Cubic MoTlF6 from first principles

This crystal was derived from MoInF6 (Fm-3m) by replacing In by Tl.

r2SCAN: meta-GGA DFT (VASP), gave the structure
MACE-MPA-0: machine-learned potential, relaxed for itself

Computing times, on virtual CPUs of a shared Intel Xeon server
Method | k-points | One run
r2SCAN (VASP) | 9×9×9 | not given
r2SCAN (GPAW) | 9×9×9 | 8.2 min on 8 CPUs
TASK (VASP) | 9×9×9 | not given
HSE06 (VASP) | 5×5×5 | not given
MACE-MPA-0 | n/a | under 1 s on 1 CPU
One run is the wall time to compute the 8-atom cell from scratch, at fixed geometry with those k-points, plus any analysis of its bands, orbitals and charges, which differs between methods.

r2SCAN often misses the gap of magnetic compounds like this one. The density of states is a broadened average over interpolated bands, and can be 20% or more from the value at the Fermi level itself. The spins were started parallel, and another order may lie lower.

Cubic, Fm-3m (No. 225), with a = 9.339 Å
F 24e (0, 0, 0.297)
Mo 4b (0, 0, 1/2)
Tl 4a (0, 0, 0)

Property | Method and value
Formation energy (eV/atom) | r2SCAN gives −2.535
Spin moment per atom (μB) | r2SCAN gives 0.12
Volume per atom (Å³) | r2SCAN gives 25.46, MACE-MPA-0 gives 29.26
Bulk modulus (GPa) | MACE-MPA-0 gives 13
Density of states at E_F (states/eV per atom) | r2SCAN gives 1.04

It has no band gap in r2SCAN, and the states at the Fermi level are mainly Mo d and F p. PBEsol+DMFT in the program w2dynamics has no result, as its self-consistent loop didn't settle.

A sample of this composition has been made, with a cell that fits R-3 (quoted by Mazej et al., 2007).

At 0 K, MACE-MPA-0 finds a vibration that is very soft or unstable.